Relaxed structures: MgSc2GeO6

Biaxial strain was applied to MgSc2GeO6 in the (0001) plane. Positive strain is tensile. Indices refer to the conventional cell of the ordered crystal (P-3m1). The atoms and the rest of the lattice relaxed, so that the only stress is the imposed one.

MgSc2GeO6 (P-3m1), relaxed in r2SCAN (our DFT code):
{"group": "P-3m1", "cell": {"a": 3.21, "c": 13.344}, "sites": [["Ge", "1a", 0, 0, 0], ["Mg", "1b", 0, 0, 0.5], ["O", "2c", 0, 0, 0.2305], ["O", "2d", "1/3", "2/3", 0.0623], ["O", "2d", "1/3", "2/3", 0.4189], ["Sc", "2d", "1/3", "2/3", 0.2775]]}

MgSc2GeO6 (P-3m1), relaxed in PBEsol (VASP):
{"group": "P-3m1", "cell": {"a": 3.227, "c": 13.113}, "sites": [["Ge", "1a", 0, 0, 0], ["Mg", "1b", 0, 0, 0.5], ["O", "2c", 0, 0, 0.2284], ["O", "2d", "1/3", "2/3", 0.0635], ["O", "2d", "1/3", "2/3", 0.4183], ["Sc", "2d", "1/3", "2/3", 0.2741]]}

MgSc2GeO6 (P-3m1), relaxed in GAM (VASP):
{"group": "P-3m1", "cell": {"a": 3.265, "c": 13.793}, "sites": [["Ge", "1a", 0, 0, 0], ["Mg", "1b", 0, 0, 0.5], ["O", "2c", 0, 0, 0.2393], ["O", "2d", "1/3", "2/3", 0.062], ["O", "2d", "1/3", "2/3", 0.4204], ["Sc", "2d", "1/3", "2/3", 0.2822]]}

MgSc2GeO6 (P-3m1), relaxed in LDA+SOC (our DFT code):
{"group": "P-3m1", "cell": {"a": 3.202, "c": 12.698}, "sites": [["Ge", "1a", 0, 0, 0], ["Mg", "1b", 0, 0, 0.5], ["O", "2c", 0, 0, 0.2233], ["O", "2d", "1/3", "2/3", 0.0638], ["O", "2d", "1/3", "2/3", 0.417], ["Sc", "2d", "1/3", "2/3", 0.2697]]}

MgSc2GeO6 (P-3m1), relaxed in LDA (CP2K):
{"group": "P-3m1", "cell": {"a": 3.218, "c": 12.652}, "sites": [["Ge", "1a", 0, 0, 0], ["Mg", "1b", 0, 0, 0.5], ["O", "2c", 0, 0, 0.2224], ["O", "2d", "1/3", "2/3", 0.0638], ["O", "2d", "1/3", "2/3", 0.4159], ["Sc", "2d", "1/3", "2/3", 0.2677]]}

MgSc2GeO6 (P-3m1), -1.6% biaxial strain in the (0001) plane, relaxed in r2SCAN (our DFT code):
{"group": "P-3m1", "cell": {"a": 3.159, "c": 13.76}, "sites": [["Ge", "1a", 0, 0, 0], ["Mg", "1b", 0, 0, 0.5], ["O", "2c", 0, 0, 0.234], ["O", "2d", "1/3", "2/3", 0.0619], ["O", "2d", "1/3", "2/3", 0.4205], ["Sc", "2d", "1/3", "2/3", 0.2833]]}

MgSc2GeO6 (P-3m1), -1.6% biaxial strain in the (0001) plane, relaxed in PBEsol (VASP):
{"group": "P-3m1", "cell": {"a": 3.176, "c": 13.546}, "sites": [["Ge", "1a", 0, 0, 0], ["Mg", "1b", 0, 0, 0.5], ["O", "2c", 0, 0, 0.2319], ["O", "2d", "1/3", "2/3", 0.0631], ["O", "2d", "1/3", "2/3", 0.42], ["Sc", "2d", "1/3", "2/3", 0.2805]]}

MgSc2GeO6 (P-3m1), -1.6% biaxial strain in the (0001) plane, relaxed in GAM (VASP):
{"group": "P-3m1", "cell": {"a": 3.213, "c": 14.305}, "sites": [["Ge", "1a", 0, 0, 0], ["Mg", "1b", 0, 0, 0.5], ["O", "2c", 0, 0, 0.2445], ["O", "2d", "1/3", "2/3", 0.0611], ["O", "2d", "1/3", "2/3", 0.4228], ["Sc", "2d", "1/3", "2/3", 0.2896]]}

MgSc2GeO6 (P-3m1), -1.6% biaxial strain in the (0001) plane, relaxed in LDA+SOC (our DFT code):
{"group": "P-3m1", "cell": {"a": 3.151, "c": 13.057}, "sites": [["Ge", "1a", 0, 0, 0], ["Mg", "1b", 0, 0, 0.5], ["O", "2c", 0, 0, 0.2259], ["O", "2d", "1/3", "2/3", 0.064], ["O", "2d", "1/3", "2/3", 0.4182], ["Sc", "2d", "1/3", "2/3", 0.275]]}

MgSc2GeO6 (P-3m1), -1.6% biaxial strain in the (0001) plane, relaxed in LDA (CP2K):
{"group": "P-3m1", "cell": {"a": 3.166, "c": 12.98}, "sites": [["Ge", "1a", 0, 0, 0], ["Mg", "1b", 0, 0, 0.5], ["O", "2c", 0, 0, 0.2244], ["O", "2d", "1/3", "2/3", 0.064], ["O", "2d", "1/3", "2/3", 0.417], ["Sc", "2d", "1/3", "2/3", 0.2726]]}

MgSc2GeO6 (P-3m1), -0.8% biaxial strain in the (0001) plane, relaxed in r2SCAN (our DFT code):
{"group": "P-3m1", "cell": {"a": 3.184, "c": 13.554}, "sites": [["Ge", "1a", 0, 0, 0], ["Mg", "1b", 0, 0, 0.5], ["O", "2c", 0, 0, 0.2324], ["O", "2d", "1/3", "2/3", 0.0621], ["O", "2d", "1/3", "2/3", 0.4198], ["Sc", "2d", "1/3", "2/3", 0.2805]]}

MgSc2GeO6 (P-3m1), -0.8% biaxial strain in the (0001) plane, relaxed in PBEsol (VASP):
{"group": "P-3m1", "cell": {"a": 3.202, "c": 13.322}, "sites": [["Ge", "1a", 0, 0, 0], ["Mg", "1b", 0, 0, 0.5], ["O", "2c", 0, 0, 0.23], ["O", "2d", "1/3", "2/3", 0.0633], ["O", "2d", "1/3", "2/3", 0.4191], ["Sc", "2d", "1/3", "2/3", 0.2772]]}

MgSc2GeO6 (P-3m1), -0.8% biaxial strain in the (0001) plane, relaxed in GAM (VASP):
{"group": "P-3m1", "cell": {"a": 3.239, "c": 14.18}, "sites": [["Ge", "1a", 0, 0, 0], ["Mg", "1b", 0, 0, 0.5], ["O", "2c", 0, 0, 0.2446], ["O", "2d", "1/3", "2/3", 0.0611], ["O", "2d", "1/3", "2/3", 0.4228], ["Sc", "2d", "1/3", "2/3", 0.2884]]}

MgSc2GeO6 (P-3m1), -0.8% biaxial strain in the (0001) plane, relaxed in LDA+SOC (our DFT code):
{"group": "P-3m1", "cell": {"a": 3.177, "c": 12.872}, "sites": [["Ge", "1a", 0, 0, 0], ["Mg", "1b", 0, 0, 0.5], ["O", "2c", 0, 0, 0.2245], ["O", "2d", "1/3", "2/3", 0.064], ["O", "2d", "1/3", "2/3", 0.4176], ["Sc", "2d", "1/3", "2/3", 0.2723]]}

MgSc2GeO6 (P-3m1), -0.8% biaxial strain in the (0001) plane, relaxed in LDA (CP2K):
{"group": "P-3m1", "cell": {"a": 3.192, "c": 12.812}, "sites": [["Ge", "1a", 0, 0, 0], ["Mg", "1b", 0, 0, 0.5], ["O", "2c", 0, 0, 0.2234], ["O", "2d", "1/3", "2/3", 0.064], ["O", "2d", "1/3", "2/3", 0.4164], ["Sc", "2d", "1/3", "2/3", 0.2702]]}

MgSc2GeO6 (P-3m1), +0.8% biaxial strain in the (0001) plane, relaxed in r2SCAN (our DFT code):
{"group": "P-3m1", "cell": {"a": 3.236, "c": 13.146}, "sites": [["Ge", "1a", 0, 0, 0], ["Mg", "1b", 0, 0, 0.5], ["O", "2c", 0, 0, 0.2289], ["O", "2d", "1/3", "2/3", 0.0624], ["O", "2d", "1/3", "2/3", 0.4182], ["Sc", "2d", "1/3", "2/3", 0.2747]]}

MgSc2GeO6 (P-3m1), +0.8% biaxial strain in the (0001) plane, relaxed in PBEsol (VASP):
{"group": "P-3m1", "cell": {"a": 3.253, "c": 12.913}, "sites": [["Ge", "1a", 0, 0, 0], ["Mg", "1b", 0, 0, 0.5], ["O", "2c", 0, 0, 0.2268], ["O", "2d", "1/3", "2/3", 0.0635], ["O", "2d", "1/3", "2/3", 0.4176], ["Sc", "2d", "1/3", "2/3", 0.2711]]}

MgSc2GeO6 (P-3m1), +0.8% biaxial strain in the (0001) plane, relaxed in GAM (VASP):
{"group": "P-3m1", "cell": {"a": 3.291, "c": 13.652}, "sites": [["Ge", "1a", 0, 0, 0], ["Mg", "1b", 0, 0, 0.5], ["O", "2c", 0, 0, 0.2391], ["O", "2d", "1/3", "2/3", 0.0622], ["O", "2d", "1/3", "2/3", 0.4203], ["Sc", "2d", "1/3", "2/3", 0.2807]]}

MgSc2GeO6 (P-3m1), +0.8% biaxial strain in the (0001) plane, relaxed in LDA+SOC (our DFT code):
{"group": "P-3m1", "cell": {"a": 3.228, "c": 12.535}, "sites": [["Ge", "1a", 0, 0, 0], ["Mg", "1b", 0, 0, 0.5], ["O", "2c", 0, 0, 0.2222], ["O", "2d", "1/3", "2/3", 0.0636], ["O", "2d", "1/3", "2/3", 0.4165], ["Sc", "2d", "1/3", "2/3", 0.2672]]}

MgSc2GeO6 (P-3m1), +0.8% biaxial strain in the (0001) plane, relaxed in LDA (CP2K):
{"group": "P-3m1", "cell": {"a": 3.243, "c": 12.507}, "sites": [["Ge", "1a", 0, 0, 0], ["Mg", "1b", 0, 0, 0.5], ["O", "2c", 0, 0, 0.2216], ["O", "2d", "1/3", "2/3", 0.0635], ["O", "2d", "1/3", "2/3", 0.4154], ["Sc", "2d", "1/3", "2/3", 0.2656]]}

MgSc2GeO6 (P-3m1), +1.6% biaxial strain in the (0001) plane, relaxed in r2SCAN (our DFT code):
{"group": "P-3m1", "cell": {"a": 3.262, "c": 12.95}, "sites": [["Ge", "1a", 0, 0, 0], ["Mg", "1b", 0, 0, 0.5], ["O", "2c", 0, 0, 0.2273], ["O", "2d", "1/3", "2/3", 0.0624], ["O", "2d", "1/3", "2/3", 0.4174], ["Sc", "2d", "1/3", "2/3", 0.2717]]}

MgSc2GeO6 (P-3m1), +1.6% biaxial strain in the (0001) plane, relaxed in PBEsol (VASP):
{"group": "P-3m1", "cell": {"a": 3.279, "c": 12.716}, "sites": [["Ge", "1a", 0, 0, 0], ["Mg", "1b", 0, 0, 0.5], ["O", "2c", 0, 0, 0.225], ["O", "2d", "1/3", "2/3", 0.0633], ["O", "2d", "1/3", "2/3", 0.4169], ["Sc", "2d", "1/3", "2/3", 0.2681]]}

MgSc2GeO6 (P-3m1), +1.6% biaxial strain in the (0001) plane, relaxed in GAM (VASP):
{"group": "P-3m1", "cell": {"a": 3.317, "c": 13.522}, "sites": [["Ge", "1a", 0, 0, 0], ["Mg", "1b", 0, 0, 0.5], ["O", "2c", 0, 0, 0.2391], ["O", "2d", "1/3", "2/3", 0.0623], ["O", "2d", "1/3", "2/3", 0.4202], ["Sc", "2d", "1/3", "2/3", 0.2794]]}

MgSc2GeO6 (P-3m1), +1.6% biaxial strain in the (0001) plane, relaxed in LDA+SOC (our DFT code):
{"group": "P-3m1", "cell": {"a": 3.253, "c": 12.388}, "sites": [["Ge", "1a", 0, 0, 0], ["Mg", "1b", 0, 0, 0.5], ["O", "2c", 0, 0, 0.2212], ["O", "2d", "1/3", "2/3", 0.0632], ["O", "2d", "1/3", "2/3", 0.416], ["Sc", "2d", "1/3", "2/3", 0.265]]}

MgSc2GeO6 (P-3m1), +1.6% biaxial strain in the (0001) plane, relaxed in LDA (CP2K):
{"group": "P-3m1", "cell": {"a": 3.269, "c": 12.369}, "sites": [["Ge", "1a", 0, 0, 0], ["Mg", "1b", 0, 0, 0.5], ["O", "2c", 0, 0, 0.2207], ["O", "2d", "1/3", "2/3", 0.0631], ["O", "2d", "1/3", "2/3", 0.415], ["Sc", "2d", "1/3", "2/3", 0.2635]]}

MgSc2GeO6 (P-3m1), +1.6% biaxial strain in the (0001) plane, other dimensions held, relaxed in r2SCAN (our DFT code):
{"group": "P-3m1", "cell": {"a": 3.262, "c": 13.339}, "sites": [["Ge", "1a", 0, 0, 0], ["Mg", "1b", 0, 0, 0.5], ["O", "2c", 0, 0, 0.2339], ["O", "2d", "1/3", "2/3", 0.0617], ["O", "2d", "1/3", "2/3", 0.4192], ["Sc", "2d", "1/3", "2/3", 0.2772]]}

MgSc2GeO6 (P-3m1), +1.6% biaxial strain in the (0001) plane, other dimensions held, relaxed in PBEsol (VASP):
{"group": "P-3m1", "cell": {"a": 3.279, "c": 13.111}, "sites": [["Ge", "1a", 0, 0, 0], ["Mg", "1b", 0, 0, 0.5], ["O", "2c", 0, 0, 0.2314], ["O", "2d", "1/3", "2/3", 0.0627], ["O", "2d", "1/3", "2/3", 0.4185], ["Sc", "2d", "1/3", "2/3", 0.2739]]}

MgSc2GeO6 (P-3m1), +1.6% biaxial strain in the (0001) plane, other dimensions held, relaxed in GAM (VASP):
{"group": "P-3m1", "cell": {"a": 3.317, "c": 13.787}, "sites": [["Ge", "1a", 0, 0, 0], ["Mg", "1b", 0, 0, 0.5], ["O", "2c", 0, 0, 0.2423], ["O", "2d", "1/3", "2/3", 0.0613], ["O", "2d", "1/3", "2/3", 0.4207], ["Sc", "2d", "1/3", "2/3", 0.2823]]}

MgSc2GeO6 (P-3m1), +1.6% biaxial strain in the (0001) plane, other dimensions held, relaxed in LDA+SOC (our DFT code):
{"group": "P-3m1", "cell": {"a": 3.253, "c": 12.697}, "sites": [["Ge", "1a", 0, 0, 0], ["Mg", "1b", 0, 0, 0.5], ["O", "2c", 0, 0, 0.2261], ["O", "2d", "1/3", "2/3", 0.0631], ["O", "2d", "1/3", "2/3", 0.417], ["Sc", "2d", "1/3", "2/3", 0.2691]]}

MgSc2GeO6 (P-3m1), +1.6% biaxial strain in the (0001) plane, other dimensions held, relaxed in LDA (CP2K):
{"group": "P-3m1", "cell": {"a": 3.269, "c": 12.656}, "sites": [["Ge", "1a", 0, 0, 0], ["Mg", "1b", 0, 0, 0.5], ["O", "2c", 0, 0, 0.2253], ["O", "2d", "1/3", "2/3", 0.0632], ["O", "2d", "1/3", "2/3", 0.4158], ["Sc", "2d", "1/3", "2/3", 0.2671]]}
